Relaxed structures: PoCl2

The crystal structure of PoCl2 was changed from P4/mmm to Pmmm or fluorite. The composition was held, and the atoms and the lattice relaxed within each structure's symmetry.

PoCl2 (P4/mmm), started as P4/mmm, relaxed in PBEsol (our DFT code):
{"group": "P4/mmm", "cell": {"a": 4.932, "c": 3.342}, "sites": [["Cl", "2e", 0, 0.5, 0.5], ["Po", "1a", 0, 0, 0]]}

PoCl2 (P4/mmm), started as P4/mmm, relaxed in PBEsol+SOC (VASP):
{"group": "P4/mmm", "cell": {"a": 4.889, "c": 3.548}, "sites": [["Cl", "2e", 0, 0.5, 0.5], ["Po", "1a", 0, 0, 0]]}

PoCl2 (P4/mmm), started as P4/mmm, relaxed in MS1 (VASP):
{"group": "P4/mmm", "cell": {"a": 5.005, "c": 3.352}, "sites": [["Cl", "2e", 0, 0.5, 0.5], ["Po", "1a", 0, 0, 0]]}

PoCl2 (P4/mmm), started as P4/mmm, relaxed in HISS (our DFT code):
{"group": "P4/mmm", "cell": {"a": 4.983, "c": 3.288}, "sites": [["Cl", "2e", 0, 0.5, 0.5], ["Po", "1a", 0, 0, 0]]}

PoCl2 (P4/mmm), started as P4/mmm, relaxed in HSE06 (our DFT code):
{"group": "P4/mmm", "cell": {"a": 4.997, "c": 3.307}, "sites": [["Cl", "2e", 0, 0.5, 0.5], ["Po", "1a", 0, 0, 0]]}

PoCl2 (P4/mmm), started as P4/mmm, relaxed in LDA (CP2K):
{"group": "P4/mmm", "cell": {"a": 4.891, "c": 3.405}, "sites": [["Cl", "2e", 0, 0.5, 0.5], ["Po", "1a", 0, 0, 0]]}

PoCl2 (P4/mmm), started as Pmmm, relaxed in r2SCAN (our DFT code):
{"group": "P4/mmm", "cell": {"a": 5.022, "c": 3.353}, "sites": [["Cl", "2e", 0, 0.5, 0.5], ["Po", "1a", 0, 0, 0]]}

PoCl2 (P4/mmm), started as Pmmm, relaxed in PBEsol (our DFT code):
{"group": "P4/mmm", "cell": {"a": 4.948, "c": 3.327}, "sites": [["Cl", "2e", 0, 0.5, 0.5], ["Po", "1a", 0, 0, 0]]}

PoCl2 (Fm-3m), relaxed in PBEsol (our DFT code):
{"group": "Fm-3m", "cell": {"a": 6.926}, "sites": [["Cl", "8c", 0.25, 0.25, 0.25], ["Po", "4a", 0, 0, 0]]}

PoCl2 (Fm-3m), relaxed in PBEsol+SOC (VASP):
{"group": "Fm-3m", "cell": {"a": 7.069}, "sites": [["Cl", "8c", 0.25, 0.25, 0.25], ["Po", "4a", 0, 0, 0]]}

PoCl2 (Fm-3m), relaxed in MS1 (VASP):
{"group": "Fm-3m", "cell": {"a": 7.03}, "sites": [["Cl", "8c", 0.25, 0.25, 0.25], ["Po", "4a", 0, 0, 0]]}

PoCl2 (Fm-3m), relaxed in HISS (our DFT code):
{"group": "Fm-3m", "cell": {"a": 6.948}, "sites": [["Cl", "8c", 0.25, 0.25, 0.25], ["Po", "4a", 0, 0, 0]]}

PoCl2 (Fm-3m), relaxed in HSE06 (our DFT code):
{"group": "Fm-3m", "cell": {"a": 6.979}, "sites": [["Cl", "8c", 0.25, 0.25, 0.25], ["Po", "4a", 0, 0, 0]]}

PoCl2 (Fm-3m), relaxed in LDA (CP2K):
{"group": "Fm-3m", "cell": {"a": 6.917}, "sites": [["Cl", "8c", 0.25, 0.25, 0.25], ["Po", "4a", 0, 0, 0]]}
